Trigonal La2YSi6 from first principles

This crystal was built from YSi2 (P6/mmm) by replacing 66.7% of the Y by La in an ordered pattern.

Method
Our DFT code relaxed the cell in r2SCAN, with our DFT code's soft PAW datasets, plane waves to 500 eV, Gaussian smearing of 0.1 eV. A copy was also relaxed with the hybrid HSE06 (our DFT code), PBEsol (our DFT code) and the machine-learned potential PET-MAD-S 1.6.

Computing times, on virtual CPUs of a shared AMD EPYC server
Method | k-points | One run
r2SCAN (our DFT code) | 7×7×7 | 48 s on 1 CPU
r2SCAN (VASP) | 7×7×7 | not given
PBEsol (our DFT code) | 7×7×7 | 24 s on 1 CPU
r2SCAN+SOC (our DFT code) | 7×7×7 | 52 s on 2 CPUs
HSE06 (our DFT code) | 7×7×7 | 37 s on 6 CPUs
PET-MAD-S 1.6 | n/a | under 1 s on 1 CPU
One run is the wall time to compute the 9-atom cell from scratch, at fixed geometry with those k-points, plus any analysis of its bands, orbitals and charges, which differs between methods.

HSE06 tends to make a metal's bands too wide and its moments too large, so a GGA is often nearer to measurement. The density of states is a broadened average over interpolated bands, and can be 20% or more from the value at the Fermi level itself.

Structure
The crystal is trigonal (R-3m). Its primitive cell in extended XYZ format, in Å:
9
Lattice="4.1 0 4.3 -2.05 3.5507 4.3 -2.05 -3.5507 4.3" pbc="T T T"
Si -2.059 -1.189 6.45
Si 0 2.377 6.45
Si 2.059 -1.189 6.45
Si 0 -2.377 6.45
Si 2.059 1.189 6.45
Si -2.059 1.189 6.45
Y 0 0 0
La 0 0 4.318
La 0 0 8.582

Stability
At 0 K, PBEsol finds no imaginary vibration at the zone centre, though HSE06 finds it unstable, with imaginary vibration at the zone centre (down to 65i cm⁻¹). Its r2SCAN energy of mixing from YSi2 and LaSi2 in the P6/mmm structure is +14 meV/atom.

Properties
Property | r2SCAN | HSE06 | PBEsol | PET-MAD-S 1.6
Formation energy (eV/atom) | −0.624 | −0.616 | −0.663 | −0.646
Volume per atom (Å³) | 20.87 | 20.61 | 20.19 | 20.73
Bulk modulus (GPa) | n/a | n/a | 88 | 76
Density of states within 0.4 eV of E_F (states/eV per atom) | 0.56 | 0.50 | 0.60 | n/a
Shear modulus (GPa) | n/a | n/a | 28 | 38

It has no band gap in r2SCAN. It has none in HSE06 either.